FePSe3 (C2/m)

FePSe3 was derived from MnPS3 (C2/m) by replacing Mn by Fe, then replacing S by Se.

Method
Structure relaxed by rev-vdW-DF2 in the program VASP.

Computing times, on virtual CPUs of a shared server
Method | k-points | One run
rev-vdW-DF2 (VASP) | 7×7×5 | 2.8 min on 8 CPUs
One run is the wall time to compute the 10-atom cell from scratch, at fixed geometry with those k-points, plus any analysis of its bands, orbitals and charges, which differs between methods.

The properties listed below are for a state with no moment on Fe. The formation energy's elemental references include orthorhombic P.

Structure
The crystal is monoclinic (C2/m). Its primitive cell in POSCAR format:
FePSe3
1.0
-3.1355 -5.3282 -0.0153
6.1823 -0.0316 -0.0153
-1.0299 1.8118 6.0274
P Se Fe
2 6 2
Direct
0.0636 0.0636 0.1824
0.9364 0.9364 0.8176
0.458 0.0796 0.2345
0.9204 0.542 0.7655
0.2942 0.2942 0.7631
0.7058 0.7058 0.2369
0.542 0.9204 0.7655
0.0796 0.458 0.2345
0.3332 0.6668 0
0.6668 0.3332 0

Fe has 6 Se at 2.39 to 2.41 Å.

Properties
Method | Formation energy (eV/atom) | Volume per atom (Å³)
rev-vdW-DF2 | −0.160 | 19.88

It has no band gap in rev-vdW-DF2.

Experiment
A sample of this composition has been made, with a cell that fits R-3 (Chen et al., 2022).